Triclinic C8H14O6Se2 from first principles

This crystal was derived from C8H14O6S2 (P-1) by replacing S by Se.

We optimised the atoms and lattice with plane-wave HSE06+D3 in VASP, keeping the symmetry. For comparison we relaxed it with r2SCAN+D3(BJ) (our DFT code).

Computing times, on virtual CPUs of a shared AMD EPYC server
Method | k-points | One run
HSE06+D3 (VASP) | 2×2×2 | not given
r2SCAN+D3(BJ) (our DFT code) | 4×4×3 | 79 s on 1 CPU
r2SCAN+D3(BJ)-ATM (our DFT code) | 4×4×3 | 39 s on 1 CPU
OFR2 (VASP) | 4×4×3 | not given
B3LYP+SOC (our DFT code) | 2×2×2 | 2.5 min on 2 CPUs
HSE06+BSE (VASP) | 5×4×3 | not given
One run is the wall time to compute the 30-atom cell from scratch, at fixed geometry with those k-points, plus any analysis of its bands, orbitals and charges, which differs between methods. Semilocal runs correct the energies, forces and stresses of HSE06+D3 (VASP) for a coarse k-mesh, and a single run's time leaves them out. The time of a method with +BSE in its name includes its semilocal bands and screening, but not the run whose gap it borrows.

An atom moved by 0.8 Å as the cell relaxed, so its bonds may not be those that it was built with. The cell's proportions changed by 25% as it relaxed. The formation energy's elemental references include diamond-cubic C. HSE06+D3 (VASP): In tests on layered crystals, this functional mostly had a layer's own lattice within 1%, but put the layers 2 to 3% too far apart. The HSE06+D3 k-mesh is coarse, which can put its gap about 0.1 eV off.

Method | Band gap (eV) | Formation energy (eV/atom) | Volume per atom (Å³)
HSE06+D3 | 5.97 | n/a | 9.42
r2SCAN+D3(BJ) | 4.85 | −0.457 | 9.14

In HSE06+D3 the gap is nearly direct; the valence edge is mainly O p. The machine-learned potential MACE-MPA-0+D3(BJ) has no result, as it relaxes the crystal to another structure. Excitons were added by the Bethe-Salpeter equation (HSE06+BSE, in VASP), on PBEsol bands moved rigidly to the gap of HSE06+D3. In tests, such excitons' binding energies lay up to 35% above those of published calculations. The ions are held still. In a polar crystal their screening weakens the real binding, at times severalfold if it is well under 1 eV. The equation's k-mesh and limited bands can put its refractive index 5% off, or 10% near the absorption edge. HSE06's gap is often 1 to 3 eV too narrow in a wide-gap crystal, and about 1 eV in a thin film, which puts the excitons too low by as much, and an index up to 15% too high. In HSE06+BSE, the lowest direct exciton's binding energy is 2.90 eV, the lowest bright exciton's energy is 3.68 eV and the mean refractive index at 589 nm is 1.78. The binding energy counts from the smallest direct gap, and that exciton is dark or weak.

At 0 K, rVV10 in our DFT code finds no imaginary vibration at the zone centre.

The crystal is triclinic, P-1 (No. 2), with a = 6.483 Å, b = 6.760 Å, c = 7.213 Å, α = 90.5°, β = 90.8°, γ = 116.6°. Its sites are H 2i (0.647, 0.362, 0.075), 2i (0.253, 0.616, 0.304), 2i (0.559, 0.205, 0.521), 2i (0.146, 0.924, 0.418), 2i (0.922, 0.213, 0.364), 2i (0.884, 0.153, 0.014), 2i (0.145, 0.049, 0.824); C 2i (0.264, 0.674, 0.447), 2i (0.317, 0.174, 0.081), 2i (0.096, 0.766, 0.488), 2i (0.115, 0.008, 0.970); O 2i (0.303, 0.223, 0.243), 2i (0.152, 0.502, 0.810), 2i (0.491, 0.743, 0.011); Se 2i (0.215, 0.425, 0.605).